Tetragonal FePt4Ni4 from first principles

The starting structure is a calculated one from the Alexandria database (agm003596378).

Method
VASP relaxed the cell in PBEsol, with PBE PAW potentials (Fe, Ni, Pt), a 450 eV cutoff, Gaussian smearing of 0.1 eV. That geometry also served for r2SCAN (VASP). A copy was also relaxed with the machine-learned potential MACE-MPA-0.

Computing times, on virtual CPUs of a shared Intel Xeon server
Method | k-points | One run
PBEsol (VASP) | 10×10×10 | not given
r2SCAN (VASP) | 10×10×10 | not given
MACE-MPA-0 | n/a | under 1 s on 1 CPU
PBEsol+DMFT (w2dynamics) | 10×10×10 | 14 min on 8 CPUs
One run is the wall time to compute the 9-atom cell from scratch, at fixed geometry with those k-points, plus any analysis of its bands, orbitals and charges, which differs between methods. DMFT's k-points and times are for primitive cells, which can have fewer atoms, and one run covers its bands and all the iterations of its loop.

The density of states is a broadened average over interpolated bands, and can be 20% or more from the value at the Fermi level itself. Bulk FePt4Ni4 was computed with parallel spins. At its relaxed geometry under PBEsol, one antiparallel start ends about 30 meV per magnetic atom higher, and no other order was tried.

Structure
The crystal is tetragonal (I4/mmm). Its primitive cell in POSCAR format:
FePt4Ni4
1.0
-3.9124 1.8626 -3.9124
3.9124 1.8626 3.9124
3.9124 -1.8626 -3.9124
Fe Ni Pt
1 4 4
Direct
0 0 0
0.3389 0.3389 0.6778
0.6611 0.6611 0.3222
0.3389 0.6611 0
0.6611 0.3389 0
0 0.3204 0.3204
0 0.6796 0.6796
0.3204 0 0.3204
0.6796 0 0.6796

Stability
At 0 K, MACE-MPA-0 finds no imaginary vibration in a supercell of 72 atoms.

Properties
Property | Method and value
Formation energy (eV/atom) | PBEsol gives −0.137, MACE-MPA-0 gives −0.136
Spin moment per atom (μB) | PBEsol gives 0.76, r2SCAN gives 0.88
Volume per atom (Å³) | PBEsol gives 12.67, MACE-MPA-0 gives 13.31
Bulk modulus (GPa) | MACE-MPA-0 gives 226
Density of states at E_F (states/eV per atom) | PBEsol gives 0.96, r2SCAN gives 0.62

It has no band gap in PBEsol, and the states at the Fermi level are mainly Ni d and Pt d. Dynamical mean-field theory (PBEsol+DMFT in w2dynamics; U = 6.6 eV and J = 0.82 eV on Fe d; U = 8.5 eV and J = 0.93 eV on Ni d) describes the paramagnet at 600 K. Such results depend on U and J. The paramagnet is a metal whose carriers scatter off the localised d electrons of Fe, so no mass enhancement is given. It has unscreened d moments of up to 2.7 μB.